Relaxed structures: Fe4Al3Ge

In Fe4Al3Ge, one Al atom in 12 (site 2 of 2) was replaced by Zn, Ga or Pb. All runs used one cell of 32 atoms, in which the atoms and the lattice relaxed.

Zn substituting for Al (site 2 of 2) in Fe4Al3Ge (P4/mmm), 1 in 12, spin-polarized, relaxed in PBEsol:
{"group": "I4mm", "cell": {"a": 5.693, "c": 22.681}, "sites": [["Al", "2a", 0, 0, 0.1252], ["Al", "2a", 0, 0, 0.2491], ["Al", "2a", 0, 0, 0.6249], ["Al", "2a", 0, 0, 0.7495], ["Al", "2a", 0, 0, 0.875], ["Al", "4b", 0, 0.5, 0.1251], ["Al", "4b", 0, 0.5, 0.2495], ["Al", "4b", 0, 0.5, 0.3752], ["Fe", "8c", 0.2494, 0.2494, 0.3124], ["Fe", "8c", 0.2496, 0.2496, 0.6874], ["Fe", "8c", 0.2496, 0.2496, 0.0597], ["Fe", "8c", 0.25, 0.25, 0.4405], ["Ge", "2a", 0, 0, 0], ["Ge", "2a", 0, 0, 0.5004], ["Ge", "4b", 0, 0.5, 0.0003], ["Zn", "2a", 0, 0, 0.3753]]}

Zn substituting for Al (site 2 of 2) in Fe4Al3Ge (P4/mmm), 1 in 12, spin-polarized, relaxed in r2SCAN (doubtful: the cells may be in different spin or electronic states, so their differences needn't come from the stated change):
{"group": "I4mm", "cell": {"a": 5.685, "c": 23.378}, "sites": [["Al", "2a", 0, 0, 0.1239], ["Al", "2a", 0, 0, 0.2425], ["Al", "2a", 0, 0, 0.6241], ["Al", "2a", 0, 0, 0.7409], ["Al", "2a", 0, 0, 0.8834], ["Al", "4b", 0, 0.5, 0.1241], ["Al", "4b", 0, 0.5, 0.2419], ["Al", "4b", 0, 0.5, 0.3823], ["Fe", "8c", 0.2457, 0.2457, 0.8124], ["Fe", "8c", 0.2486, 0.2486, 0.4435], ["Fe", "8c", 0.2492, 0.2492, 0.1845], ["Fe", "8c", 0.2497, 0.2497, 0.0597], ["Ge", "2a", 0, 0, 0.0022], ["Ge", "2a", 0, 0, 0.5026], ["Ge", "4b", 0, 0.5, 0.0026], ["Zn", "2a", 0, 0, 0.3784]]}

Ga substituting for Al (site 2 of 2) in Fe4Al3Ge (P4/mmm), 1 in 12, spin-polarized, relaxed in PBEsol:
{"group": "I4mm", "cell": {"a": 5.691, "c": 22.679}, "sites": [["Al", "2a", 0, 0, 0.1253], ["Al", "2a", 0, 0, 0.2489], ["Al", "2a", 0, 0, 0.6249], ["Al", "2a", 0, 0, 0.7503], ["Al", "2a", 0, 0, 0.8749], ["Al", "4b", 0, 0.5, 0.1251], ["Al", "4b", 0, 0.5, 0.2499], ["Al", "4b", 0, 0.5, 0.3749], ["Fe", "8c", 0.2483, 0.2483, 0.4403], ["Fe", "8c", 0.2488, 0.2488, 0.3125], ["Fe", "8c", 0.249, 0.249, 0.0597], ["Fe", "8c", 0.2491, 0.2491, 0.6875], ["Ga", "2a", 0, 0, 0.3746], ["Ge", "2a", 0, 0, 0.5015], ["Ge", "2a", 0, 0, 0.9994], ["Ge", "4b", 0, 0.5, 0.0001]]}

Pb substituting for Al (site 2 of 2) in Fe4Al3Ge (P4/mmm), 1 in 12, spin-polarized, relaxed in PBEsol:
{"group": "I4mm", "cell": {"a": 5.732, "c": 22.913}, "sites": [["Al", "2a", 0, 0, 0.1251], ["Al", "2a", 0, 0, 0.2468], ["Al", "2a", 0, 0, 0.6252], ["Al", "2a", 0, 0, 0.7463], ["Al", "2a", 0, 0, 0.8762], ["Al", "4b", 0, 0.5, 0.1252], ["Al", "4b", 0, 0.5, 0.2481], ["Al", "4b", 0, 0.5, 0.3747], ["Fe", "8c", 0.2408, 0.2408, 0.8096], ["Fe", "8c", 0.247, 0.247, 0.9432], ["Fe", "8c", 0.2492, 0.2492, 0.0609], ["Fe", "8c", 0.2497, 0.2497, 0.1864], ["Ge", "2a", 0, 0, 0.0021], ["Ge", "2a", 0, 0, 0.5045], ["Ge", "4b", 0, 0.5, 0.0017], ["Pb", "2a", 0, 0, 0.3738]]}

Pb substituting for Al (site 2 of 2) in Fe4Al3Ge (P4/mmm), 1 in 12, spin-polarized, relaxed in r2SCAN (doubtful):
{"group": "I4mm", "cell": {"a": 5.688, "c": 24.939}, "sites": [["Al", "2a", 0, 0, 0.1261], ["Al", "2a", 0, 0, 0.238], ["Al", "2a", 0, 0, 0.6261], ["Al", "2a", 0, 0, 0.7326], ["Al", "2a", 0, 0, 0.8775], ["Al", "4b", 0, 0.5, 0.1261], ["Al", "4b", 0, 0.5, 0.2365], ["Al", "4b", 0, 0.5, 0.3761], ["Fe", "8c", 0.2279, 0.2279, 0.8034], ["Fe", "8c", 0.2443, 0.2443, 0.9484], ["Fe", "8c", 0.2478, 0.2478, 0.1826], ["Fe", "8c", 0.2497, 0.2497, 0.5644], ["Ge", "2a", 0, 0, 0.0153], ["Ge", "2a", 0, 0, 0.5143], ["Ge", "4b", 0, 0.5, 0.0132], ["Pb", "2a", 0, 0, 0.3713]]}
